Relaxed structures: Sc6MnGa5

In Sc6MnGa5, one Sc atom in 12 (next to 6 Ga, 2 Mn and 6 Sc) was replaced by Mg, Zr or Lu. All runs used one cell of 24 atoms, in which the atoms and the lattice relaxed.

Sc6MnGa5 (started in Immm), relaxed in SG4 (VASP):
{"group": "C2/m", "cell": {"a": 8.031, "b": 13.879, "c": 4.647, "beta": 125.34}, "sites": [["Ga", "2b", 0, 0.5, 0], ["Ga", "4g", 0, 0.1644, 0], ["Ga", "4h", 0, 0.3329, 0.5], ["Mn", "2c", 0, 0, 0.5], ["Sc", "4i", 0.2414, 0, 0.2414], ["Sc", "8j", 0.2443, 0.1625, 0.7443]]}

Sc6MnGa5 (started in Immm), relaxed in HSE06 (our DFT code):
{"group": "C2/m", "cell": {"a": 8.092, "b": 14.038, "c": 4.691, "beta": 125.42}, "sites": [["Ga", "2b", 0, 0.5, 0], ["Ga", "4g", 0, 0.1613, 0], ["Ga", "4h", 0, 0.3331, 0.5], ["Mn", "2c", 0, 0, 0.5], ["Sc", "4i", 0.2438, 0, 0.2438], ["Sc", "8j", 0.2457, 0.1637, 0.7457]]}

Mg substituting for Sc (next to 6 Ga, 2 Mn and 6 Sc) in Sc6MnGa5 (Immm), 1 in 12, relaxed in r2SCAN (our DFT code):
24
Lattice="-2.3421 -3.2891 6.9799 2.3421 3.2891 6.9799 -4.6836 6.5778 0" pbc="T T T"
Ga 0.004 0.023 2.25
Sc -2.317 1.612 2.24
Sc -2.343 4.97 2.294
Ga -2.347 -0.002 4.651
Sc 0.002 1.68 4.7
Ga -2.344 3.28 4.733
Sc -4.707 4.909 4.732
Ga -2.336 6.584 4.653
Mg -2.343 -1.686 6.98
Ga -4.685 0.02 6.98
Ga -0.002 0.016 6.98
Sc -2.347 1.646 6.98
Mn -4.621 3.237 6.98
Mn -0.066 3.232 6.98
Sc -2.342 4.879 6.98
Sc -2.339 8.321 6.98
Ga -2.344 3.28 9.227
Sc -4.707 4.909 9.227
Ga -2.347 -0.002 9.309
Sc 0.002 1.68 9.26
Ga -2.336 6.584 9.306
Ga 0.004 0.023 11.71
Sc -2.317 1.612 11.719
Sc -2.343 4.97 11.666

Mg substituting for Sc (next to 6 Ga, 2 Mn and 6 Sc) in Sc6MnGa5 (Immm), 1 in 12, relaxed in PBEsol (our DFT code) (doubtful: it relaxed to a cell whose proportions differ from the given one's by over 8%):
24
Lattice="-2.3265 -3.2619 6.9077 2.3265 3.2619 6.9077 -4.6522 6.5231 0" pbc="T T T"
Sc -2.3 1.593 2.184
Ga 0.003 0.017 2.286
Sc -2.327 4.937 2.275
Ga -2.328 0.005 4.584
Ga -2.323 6.534 4.615
Sc 0.003 1.675 4.666
Ga -2.326 3.241 4.659
Sc -4.677 4.852 4.712
Mg -2.327 -1.673 6.908
Ga 0.02 0.04 6.908
Ga -4.678 0.065 6.908
Sc -2.331 1.629 6.908
Mn -4.572 3.174 6.908
Mn -0.087 3.18 6.908
Sc -2.326 4.813 6.908
Sc -2.324 8.294 6.908
Sc 0.003 1.675 9.149
Sc -4.677 4.852 9.103
Ga -2.328 0.005 9.231
Ga -2.326 3.241 9.157
Ga -2.323 6.534 9.201
Ga 0.003 0.017 11.529
Sc -2.327 4.937 11.541
Sc -2.3 1.593 11.632

Mg substituting for Sc (next to 6 Ga, 2 Mn and 6 Sc) in Sc6MnGa5 (Immm), 1 in 12, relaxed in SG4 (VASP):
24
Lattice="-2.3297 -3.2689 6.9231 2.3297 3.2689 6.9231 -4.6584 6.5371 0" pbc="T T T"
Sc -2.304 1.598 2.198
Ga 0.003 0.018 2.282
Sc -2.331 4.945 2.279
Ga -2.332 0.002 4.6
Ga -2.325 6.548 4.622
Sc 0.003 1.677 4.673
Ga -2.33 3.251 4.673
Sc -4.682 4.866 4.715
Mg -2.331 -1.679 6.923
Ga 0.014 0.035 6.923
Ga -4.677 0.054 6.923
Sc -2.334 1.635 6.923
Mn -4.581 3.19 6.923
Mn -0.083 3.193 6.923
Sc -2.329 4.83 6.923
Sc -2.326 8.302 6.923
Sc -4.682 4.866 9.131
Ga -2.332 0.002 9.246
Sc 0.003 1.677 9.173
Ga -2.33 3.251 9.173
Ga -2.325 6.548 9.224
Ga 0.003 0.018 11.564
Sc -2.304 1.598 11.648
Sc -2.331 4.945 11.567

Mg substituting for Sc (next to 6 Ga, 2 Mn and 6 Sc) in Sc6MnGa5 (Immm), 1 in 12, relaxed in HSE06 (our DFT code):
24
Lattice="-2.3438 -3.2936 7.0127 2.3438 3.2936 7.0127 -4.689 6.5882 0" pbc="T T T"
Ga 0.002 0.019 2.241
Sc -2.32 1.617 2.264
Sc -2.344 4.973 2.305
Ga -2.35 -0.001 4.684
Sc -0.001 1.678 4.712
Sc -4.712 4.92 4.742
Ga -2.339 6.592 4.677
Ga -2.346 3.293 4.762
Mg -2.343 -1.698 7.013
Ga -4.682 0.002 7.013
Ga -0.007 0.004 7.013
Sc -2.351 1.656 7.013
Mn -4.643 3.263 7.013
Mn -0.049 3.256 7.013
Sc -2.343 4.895 7.013
Sc -2.341 8.323 7.013
Ga -2.35 -0.001 9.342
Sc -0.001 1.678 9.314
Ga -2.346 3.293 9.264
Sc -4.712 4.92 9.283
Ga -2.339 6.592 9.348
Sc -2.344 4.973 11.721
Ga 0.002 0.019 11.785
Sc -2.32 1.617 11.761

Zr substituting for Sc (next to 6 Ga, 2 Mn and 6 Sc) in Sc6MnGa5 (Immm), 1 in 12, relaxed in r2SCAN (our DFT code):
24
Lattice="-2.3371 -3.2941 7.013 2.3371 3.2941 7.013 -4.6768 6.59 0" pbc="T T T"
Sc -2.339 1.621 2.301
Sc -2.337 4.965 2.297
Ga -4.675 6.574 2.291
Ga -2.338 0.006 4.654
Sc -0.001 1.673 4.727
Ga -2.339 3.297 4.738
Sc -4.675 4.91 4.712
Ga -2.338 6.583 4.67
Zr -2.339 -1.683 7.013
Sc -2.338 1.686 7.013
Mn -4.725 3.326 7.013
Mn 0.042 3.325 7.013
Sc -2.338 4.899 7.013
Ga -4.664 6.583 7.013
Ga -0.015 6.59 7.013
Sc -2.338 8.273 7.013
Sc -0.001 1.673 9.299
Ga -2.339 3.297 9.288
Sc -4.675 4.91 9.314
Ga -2.338 0.006 9.372
Ga -2.338 6.583 9.356
Sc -2.339 1.621 11.725
Sc -2.337 4.965 11.729
Ga -4.675 6.574 11.735

Zr substituting for Sc (next to 6 Ga, 2 Mn and 6 Sc) in Sc6MnGa5 (Immm), 1 in 12, relaxed in PBEsol (our DFT code) (doubtful: it relaxed to a cell whose proportions differ from the given one's by over 8%):
24
Lattice="-2.3161 -3.2698 6.9381 2.3161 3.2698 6.9381 -4.6338 6.5408 0" pbc="T T T"
Sc -2.317 1.599 2.263
Sc -2.316 4.937 2.256
Ga -4.633 6.525 2.296
Ga -2.317 0.006 4.605
Ga -2.317 3.273 4.648
Ga -2.317 6.534 4.62
Sc -0.001 1.668 4.69
Sc -4.633 4.865 4.674
Zr -2.317 -1.683 6.938
Sc -2.317 1.689 6.938
Mn -4.688 3.31 6.938
Mn 0.053 3.308 6.938
Sc -2.318 4.848 6.938
Ga -4.62 6.528 6.938
Ga -0.014 6.535 6.938
Sc -2.316 8.224 6.938
Sc -0.001 1.668 9.186
Ga -2.317 3.273 9.228
Sc -4.633 4.865 9.202
Ga -2.317 0.006 9.271
Ga -2.317 6.534 9.256
Sc -2.317 1.599 11.614
Sc -2.316 4.937 11.62
Ga -4.633 6.525 11.58

Zr substituting for Sc (next to 6 Ga, 2 Mn and 6 Sc) in Sc6MnGa5 (Immm), 1 in 12, relaxed in SG4 (VASP):
24
Lattice="-2.3207 -3.2748 6.9533 2.3207 3.2748 6.9533 -4.6428 6.5506 0" pbc="T T T"
Sc -2.322 1.603 2.272
Sc -2.32 4.943 2.263
Ga -4.642 6.537 2.295
Ga -2.322 0.005 4.617
Ga -2.321 6.543 4.631
Sc -0.001 1.668 4.698
Ga -2.322 3.278 4.662
Sc -4.642 4.875 4.679
Zr -2.321 -1.682 6.953
Sc -2.323 1.687 6.953
Mn -4.695 3.319 6.953
Mn 0.055 3.315 6.953
Sc -2.323 4.856 6.953
Ga -4.629 6.534 6.953
Ga -0.014 6.541 6.953
Sc -2.32 8.233 6.953
Sc -0.001 1.668 9.208
Ga -2.322 3.278 9.244
Sc -4.642 4.875 9.227
Ga -2.322 0.005 9.29
Ga -2.321 6.543 9.276
Sc -2.322 1.603 11.634
Sc -2.32 4.943 11.643
Ga -4.642 6.537 11.611

Zr substituting for Sc (next to 6 Ga, 2 Mn and 6 Sc) in Sc6MnGa5 (Immm), 1 in 12, relaxed in HSE06 (our DFT code):
24
Lattice="-2.3433 -3.2908 7.0332 2.3433 3.2908 7.0332 -4.6886 6.5829 0" pbc="T T T"
Sc -2.347 1.622 2.314
Sc -2.343 4.959 2.308
Ga -4.688 6.573 2.286
Ga -2.346 0.004 4.668
Sc -0.002 1.671 4.739
Sc -4.685 4.909 4.718
Ga -2.343 6.576 4.687
Ga -2.346 3.291 4.769
Zr -2.344 -1.672 7.033
Sc -2.346 1.673 7.033
Mn -4.718 3.315 7.033
Mn 0.036 3.314 7.033
Sc -2.345 4.892 7.033
Ga -4.674 6.577 7.033
Ga -0.014 6.586 7.033
Sc -2.344 8.265 7.033
Sc -0.002 1.671 9.328
Ga -2.346 3.291 9.298
Sc -4.685 4.909 9.348
Ga -2.346 0.004 9.398
Ga -2.343 6.576 9.379
Sc -2.347 1.622 11.752
Sc -2.343 4.959 11.758
Ga -4.688 6.573 11.781

Lu substituting for Sc (next to 6 Ga, 2 Mn and 6 Sc) in Sc6MnGa5 (Immm), 1 in 12, relaxed in r2SCAN (our DFT code):
24
Lattice="-2.347 -3.3072 7.0227 2.347 3.3072 7.0227 -4.6948 6.6149 0" pbc="T T T"
Sc -2.356 1.636 2.276
Sc -2.343 4.99 2.31
Ga -4.705 6.592 2.332
Ga -2.34 0.019 4.633
Sc -0.005 1.683 4.733
Sc -4.687 4.913 4.74
Ga -2.355 6.622 4.689
Ga -2.34 3.296 4.756
Lu -2.346 -1.684 7.023
Ga -4.731 0.057 7.023
Sc -2.348 1.685 7.023
Mn -4.654 3.264 7.023
Mn -0.037 3.275 7.023
Sc -2.347 4.909 7.023
Ga -4.656 6.649 7.023
Sc -2.347 8.334 7.023
Sc -0.005 1.683 9.312
Ga -2.34 3.296 9.289
Sc -4.687 4.913 9.305
Ga -2.34 0.019 9.412
Ga -2.355 6.622 9.357
Sc -2.343 4.99 11.735
Ga -4.705 6.592 11.713
Sc -2.356 1.636 11.77

Lu substituting for Sc (next to 6 Ga, 2 Mn and 6 Sc) in Sc6MnGa5 (Immm), 1 in 12, relaxed in PBEsol (our DFT code) (doubtful: it relaxed to a cell whose proportions differ from the given one's by over 8%):
24
Lattice="-2.3266 -3.2773 6.9529 2.3266 3.2773 6.9529 -4.6557 6.5563 0" pbc="T T T"
Sc -2.336 1.614 2.236
Sc -2.324 4.954 2.277
Ga -4.666 6.535 2.348
Ga -2.319 0.021 4.584
Ga -2.337 6.563 4.644
Sc -0.005 1.678 4.702
Ga -2.319 3.265 4.675
Sc -4.648 4.859 4.71
Lu -2.327 -1.681 6.953
Ga -4.694 0.063 6.953
Sc -2.328 1.683 6.953
Mn -4.614 3.23 6.953
Mn -0.041 3.245 6.953
Sc -2.327 4.847 6.953
Ga -4.614 6.591 6.953
Sc -2.328 8.279 6.953
Sc -0.005 1.678 9.204
Ga -2.319 3.265 9.231
Sc -4.648 4.859 9.196
Ga -2.319 0.021 9.322
Ga -2.337 6.563 9.262
Sc -2.324 4.954 11.629
Ga -4.666 6.535 11.558
Sc -2.336 1.614 11.67

Lu substituting for Sc (next to 6 Ga, 2 Mn and 6 Sc) in Sc6MnGa5 (Immm), 1 in 12, relaxed in SG4 (VASP):
24
Lattice="-2.3312 -3.2848 6.9689 2.3312 3.2848 6.9689 -4.6645 6.5712 0" pbc="T T T"
Sc -2.34 1.621 2.245
Sc -2.329 4.964 2.286
Ga -4.675 6.549 2.349
Ga -2.324 0.021 4.594
Sc -0.005 1.679 4.709
Ga -2.324 3.272 4.691
Sc -4.656 4.872 4.717
Ga -2.341 6.579 4.655
Lu -2.331 -1.682 6.969
Ga -4.703 0.064 6.969
Sc -2.333 1.683 6.969
Mn -4.621 3.236 6.969
Mn -0.041 3.25 6.969
Sc -2.331 4.862 6.969
Ga -4.621 6.607 6.969
Sc -2.332 8.295 6.969
Sc -0.005 1.679 9.229
Ga -2.324 3.272 9.247
Sc -4.656 4.872 9.221
Ga -2.324 0.021 9.344
Ga -2.341 6.579 9.283
Ga -4.675 6.549 11.589
Sc -2.34 1.621 11.693
Sc -2.329 4.964 11.652

Lu substituting for Sc (next to 6 Ga, 2 Mn and 6 Sc) in Sc6MnGa5 (Immm), 1 in 12, relaxed in HSE06 (our DFT code):
24
Lattice="-2.355 -3.3094 7.0493 2.355 3.3094 7.0493 -4.7084 6.6176 0" pbc="T T T"
Sc -2.364 1.64 2.291
Sc -2.349 4.99 2.322
Ga -4.718 6.592 2.327
Ga -2.348 0.022 4.649
Sc -0.004 1.68 4.745
Sc -4.7 4.917 4.75
Ga -2.361 6.625 4.708
Ga -2.346 3.298 4.785
Lu -2.354 -1.678 7.049
Sc -2.354 1.684 7.049
Mn -4.672 3.268 7.049
Mn -0.038 3.281 7.049
Sc -2.354 4.914 7.049
Ga -4.665 6.65 7.049
Ga -0.04 6.67 7.049
Sc -2.352 8.333 7.049
Ga -2.346 3.298 9.313
Sc -4.7 4.917 9.349
Ga -2.348 0.022 9.45
Sc -0.004 1.68 9.353
Ga -2.361 6.625 9.391
Sc -2.364 1.64 11.807
Sc -2.349 4.99 11.776
Ga -4.718 6.592 11.771
